Relaxed structures: SnSiGe2

In SnSiGe2, every Sn atom was replaced by Zr, Hf, Ta or Pb. Each began in the structure of SnSiGe2, and the atoms and the lattice relaxed within its symmetry.

SnSiGe2 (P3m1), relaxed in PBE (GPAW):
{"group": "P3m1", "cell": {"a": 4.156, "c": 6.89}, "sites": [["Ge", "1a", 0, 0, 0.5204], ["Ge", "1c", "2/3", "1/3", 0.9826], ["Si", "1a", 0, 0, 0.8742], ["Sn", "1c", "2/3", "1/3", 0.3727]]}

PbSiGe2 (P3m1), relaxed in PBE (GPAW):
{"group": "P3m1", "cell": {"a": 4.203, "c": 7.073}, "sites": [["Ge", "1a", 0, 0, 0.5301], ["Ge", "1c", "2/3", "1/3", 0.9767], ["Pb", "1c", "2/3", "1/3", 0.369], ["Si", "1a", 0, 0, 0.8742]]}

PbSiGe2 (P3m1), held on the lattice of SnSiGe2, relaxed in PBE (GPAW):
{"group": "P3m1", "cell": {"a": 4.156, "c": 6.89}, "sites": [["Ge", "1a", 0, 0, 0.5289], ["Ge", "1c", "2/3", "1/3", 0.9758], ["Pb", "1c", "2/3", "1/3", 0.3689], ["Si", "1a", 0, 0, 0.8765]]}
